Relaxed structures: Mg5Zn3O8

One point defect at a time was put into Mg5Zn3O8: O vacancy (site 1 of 3); Mg vacancy (site 1 of 3); F interstitial. The perfect cell has 32 atoms. Its lattice was held, and the atoms relaxed.

Mg5Zn3O8 (F222), relaxed in r2SCAN:
{"group": "F222", "cell": {"a": 5.975, "b": 8.469, "c": 11.957}, "sites": [["Mg", "4a", 0, 0, 0], ["Mg", "8g", 0, 0, 0.2514], ["Mg", "8h", 0.25, 0.25, 0.6234], ["O", "8f", 0, 0.247, 0], ["O", "8j", 0.0046, 0.25, 0.75], ["O", "16k", 0.2477, 0.0032, 0.8737], ["Zn", "4b", 0, 0, 0.5], ["Zn", "8h", 0.25, 0.25, 0.1266]]}

Mg5Zn3O8 (F222), relaxed in PBEsol:
{"group": "F222", "cell": {"a": 5.982, "b": 8.475, "c": 11.973}, "sites": [["Mg", "4a", 0, 0, 0], ["Mg", "8g", 0, 0, 0.2516], ["Mg", "8h", 0.25, 0.25, 0.623], ["O", "8f", 0, 0.2474, 0], ["O", "8j", 0.0046, 0.25, 0.75], ["O", "16k", 0.2476, 0.0029, 0.8738], ["Zn", "4b", 0, 0, 0.5], ["Zn", "8h", 0.25, 0.25, 0.1268]]}

A neutral O vacancy (site 1 of 3) in Mg5Zn3O8 (F222), 32-atom cell, relaxed in r2SCAN:
31
Lattice="-5.975 0 0 0 -4.2346 -5.9783 0 -4.2346 5.9783" pbc="T T T"
O -4.515 -4.278 -4.468
O -1.515 -4.193 -4.465
Mg -3.011 -4.323 -3.007
Mg -0.027 -4.216 -2.973
O -0.163 -2.117 -2.989
Zn -4.275 -2.116 -1.731
Zn -1.483 -6.349 -1.504
O -4.489 -4.276 -1.51
O -1.547 -4.194 -1.519
Mg -4.508 -6.351 -1.449
Mg -1.421 -2.121 -1.398
O -0.003 -6.374 -0.021
O -2.993 -6.326 0.013
Zn -5.949 -4.235 0
Mg -3.008 -4.235 0
O -2.993 -2.143 -0.013
O -0.003 -2.095 0.021
Mg -5.958 0 0
Zn -3.01 0 0
Mg -1.421 -6.348 1.398
Mg -4.508 -2.118 1.449
O -1.547 -4.276 1.519
O -4.489 -4.193 1.51
Zn -1.483 -2.12 1.504
Zn -4.275 -6.354 1.731
Mg -0.027 -4.253 2.973
Mg -3.011 -4.146 3.007
O -3.03 -2.117 2.989
O 0 -2.117 2.989
O -1.515 -4.276 4.465
O -4.515 -4.192 4.468

A neutral O vacancy (site 1 of 3) in Mg5Zn3O8 (F222), 32-atom cell, relaxed in PBEsol:
31
Lattice="-5.9819 0 0 0 -4.2377 -5.9863 0 -4.2377 5.9863" pbc="T T T"
O -4.52 -4.277 -4.474
O -1.515 -4.198 -4.472
Mg -3.011 -4.321 -3.015
Mg -0.026 -4.22 -2.974
O -0.164 -2.119 -2.993
Zn -4.288 -2.117 -1.731
Zn -1.483 -6.353 -1.508
O -4.494 -4.275 -1.512
O -1.548 -4.199 -1.52
Mg -4.51 -6.356 -1.448
Mg -1.427 -2.123 -1.398
O -0.002 -6.375 -0.02
O -2.997 -6.334 0.013
Zn -5.957 -4.238 0
Mg -3.011 -4.238 0
O -2.997 -2.141 -0.013
O -0.002 -2.101 0.02
Mg -5.966 0 0
Zn -3.013 0 0
Mg -1.427 -6.352 1.398
Mg -4.51 -2.119 1.448
O -1.548 -4.276 1.52
O -4.494 -4.201 1.512
Zn -1.483 -2.122 1.508
Zn -4.288 -6.358 1.731
Mg -0.026 -4.256 2.974
Mg -3.011 -4.154 3.015
O -5.98 -2.119 2.993
O -3.032 -2.119 2.993
O -1.515 -4.277 4.472
O -4.52 -4.199 4.474

A neutral Mg vacancy (site 1 of 3) in Mg5Zn3O8 (F222), 32-atom cell, spin-polarized, relaxed in r2SCAN:
31
Lattice="-5.975 0 0 0 -4.2346 -5.9783 0 -4.2346 5.9783" pbc="T T T"
Zn -2.988 -4.235 -5.899
O -4.571 -4.251 -4.575
O -1.404 -4.218 -4.575
O -5.949 -6.334 -2.989
Mg 0 -4.235 -2.991
O -0.026 -2.135 -2.989
Mg -4.455 -6.326 -1.502
Zn -1.525 -6.317 -1.545
Zn -4.45 -2.152 -1.545
Mg -1.52 -2.144 -1.502
O -4.592 -4.246 -1.374
O -1.383 -4.224 -1.374
O -5.972 -6.38 -0.006
O -2.986 -6.319 -0.008
Mg -2.988 -4.235 -0.014
O -2.989 -2.15 -0.008
O -0.003 -2.09 -0.006
Zn 0 -4.235 0.063
Mg -1.522 -6.419 1.502
O -1.466 -4.272 1.475
O -4.509 -4.198 1.475
Mg -4.453 -2.05 1.502
Zn -4.441 -6.462 1.553
Zn -1.534 -2.008 1.553
O -2.986 -6.234 2.985
Mg -2.988 -4.235 3.029
Mg 0 -4.235 2.97
O -2.989 -2.236 2.985
O -1.476 -4.262 4.453
O -4.499 -4.208 4.453
Mg 0 -4.235 5.91

A neutral Mg vacancy (site 1 of 3) in Mg5Zn3O8 (F222), 32-atom cell, spin-polarized, relaxed in PBEsol:
31
Lattice="-5.9819 0 0 0 -4.2377 -5.9863 0 -4.2377 5.9863" pbc="T T T"
Zn -2.991 -4.238 -5.908
O -4.575 -4.248 -4.585
O -1.407 -4.227 -4.585
O -5.954 -6.34 -2.993
Mg 0 -4.238 -2.987
O -0.028 -2.135 -2.993
Zn -1.528 -6.31 -1.551
Zn -4.454 -2.165 -1.551
Mg -4.458 -6.322 -1.5
Mg -1.523 -2.154 -1.5
O -4.587 -4.242 -1.379
O -1.395 -4.233 -1.379
O -5.98 -6.378 -0.005
O -2.991 -6.33 -0.005
Mg -2.991 -4.238 -0.018
O -2.991 -2.146 -0.005
O -0.002 -2.097 -0.005
Zn 0 -4.238 0.059
Mg -1.525 -6.424 1.499
O -1.475 -4.272 1.485
O -4.507 -4.204 1.485
Mg -4.457 -2.052 1.499
Zn -4.447 -6.462 1.555
Zn -1.535 -2.014 1.555
O -2.991 -6.242 2.991
Mg -2.991 -4.238 3.034
Mg 0 -4.238 2.97
O -2.991 -2.234 2.991
O -1.479 -4.261 4.462
O -4.503 -4.214 4.462
Mg 0 -4.238 5.916

A neutral F interstitial in Mg5Zn3O8 (F222), 32-atom cell, spin-polarized, relaxed in r2SCAN:
33
Lattice="-5.975 0 0 0 -4.2346 -5.9783 0 -4.2346 5.9783" pbc="T T T"
O -4.454 -4.233 -4.488
O -1.44 -4.166 -4.481
Mg -5.937 -4.389 -2.999
Mg -2.951 -4.236 -3.004
O -5.84 -2.644 -2.263
Zn -1.459 -6.356 -1.568
Mg -4.433 -6.385 -1.523
O -4.374 -4.395 -1.491
O -1.539 -4.291 -1.494
Zn -4.281 -2.028 -1.49
Mg -1.493 -2.13 -1.406
O -5.964 -6.44 -0.157
O -2.964 -6.389 -0.069
Zn -5.915 -4.22 -0.055
Mg -2.976 -4.234 -0.044
O -2.975 -2.091 -0.04
O -0.014 -2.046 0.123
Mg -1.536 -6.354 1.3
Zn -4.322 -6.405 1.375
O -1.549 -4.176 1.401
O -4.381 -4.131 1.43
Mg -4.435 -2.101 1.439
Zn -1.475 -2.113 1.492
F 0.001 -5.788 2.167
O -2.878 -6.348 2.924
Mg -2.937 -4.227 2.916
Mg -5.937 -4.078 2.91
O -2.961 -2.116 2.938
O -5.882 -2.12 2.955
O -1.43 -4.302 4.389
O -4.448 -4.216 4.393
Mg -5.939 -4.243 5.936
Zn -2.916 -4.237 5.937

A neutral F interstitial in Mg5Zn3O8 (F222), 32-atom cell, spin-polarized, relaxed in PBEsol:
33
Lattice="-5.9819 0 0 0 -4.2377 -5.9863 0 -4.2377 5.9863" pbc="T T T"
O -4.46 -4.232 -4.497
O -1.444 -4.171 -4.488
Mg -5.946 -4.382 -2.997
Mg -2.957 -4.237 -3.014
O -5.829 -2.641 -2.242
Zn -1.459 -6.36 -1.574
Mg -4.44 -6.394 -1.523
O -4.377 -4.404 -1.494
O -1.544 -4.297 -1.499
Zn -4.27 -2.02 -1.505
Mg -1.488 -2.132 -1.405
O -5.976 -6.439 -0.157
O -2.971 -6.395 -0.077
Zn -5.92 -4.215 -0.065
Mg -2.981 -4.236 -0.044
O -2.984 -2.093 -0.042
O -0.028 -2.051 0.138
Mg -1.542 -6.361 1.291
Zn -4.321 -6.408 1.376
O -1.547 -4.182 1.404
O -4.389 -4.142 1.434
Mg -4.442 -2.102 1.437
Zn -1.479 -2.113 1.503
F -0.004 -5.808 2.173
O -2.875 -6.352 2.923
Mg -2.939 -4.231 2.923
Mg -5.947 -4.084 2.912
O -2.964 -2.118 2.938
O -5.886 -2.119 2.96
O -1.433 -4.301 4.397
O -4.453 -4.216 4.401
Mg -5.946 -4.246 5.944
Zn -2.918 -4.242 5.945
